Crystal record: MnFeS2O8 (C2/m)

This crystal was built from MnSO4 (Cmcm) by replacing 50% of the Mn by Fe in an ordered pattern.

PBE: plane-wave DFT (VASP), gave the structure
HSE06: hybrid DFT (VASP), at the PBE geometry
PBE+U: local-orbital DFT (GPAW; U = 4.0 eV on Fe 3d, U = 3.9 eV on Mn 3d), at the PBE geometry

Computing times, on virtual CPUs of a shared server
Method | k-points | One run
PBE (VASP) | 6×6×4 | not given
PBE+U (GPAW) | 6×6×4 | 14 min on 2 CPUs
revTPSS (VASP) | 6×6×4 | not given
HSE06 (VASP) | 3×3×2 | not given
One run is the wall time to compute the 12-atom cell from scratch, at fixed geometry with those k-points, plus any analysis of its bands, orbitals and charges, which differs between methods.

The HSE06 k-mesh misses a band edge, which was reached by a step of 0.08 eV along the PBE bands. The formation energy's elemental references include antiferromagnetic fcc Mn and the S8 molecule. The spins were started parallel, and another order may lie lower.

data_MnFeS2O8
_symmetry_space_group_name_H-M 'C2/m'
_symmetry_Int_Tables_number 12
_cell_length_a 8.148
_cell_length_b 5.344
_cell_length_c 6.728
_cell_angle_alpha 90
_cell_angle_beta 90.84
_cell_angle_gamma 90
loop_
_atom_site_label
_atom_site_fract_x
_atom_site_fract_y
_atom_site_fract_z
O1 0.4546 0.23 0.2445
O2 0.2498 0 0.428
O3 0.2435 0 0.0627
S1 0.3468 0 0.2451
Fe1 0 0 0
Mn1 0 0 0.5

At 0 K, the machine-learned potential MACE-MPA-0 finds no imaginary vibration in a supercell of 48 atoms.

Property | Method and value
Band gap (eV) | PBE gives 0.37, HSE06 gives 4.22, PBE+U gives 3.51
Formation energy (eV/atom) | PBE gives −1.341
Spin moment per atom (μB) | PBE gives 0.75, HSE06 gives 0.75, PBE+U gives 0.75
Volume per atom (Å³) | PBE gives 12.21
Harmonic-mean electron mass (m_e) | PBE+U gives 0.455

In PBE the valence edge is mainly Fe d; the conduction edge is mainly Fe d.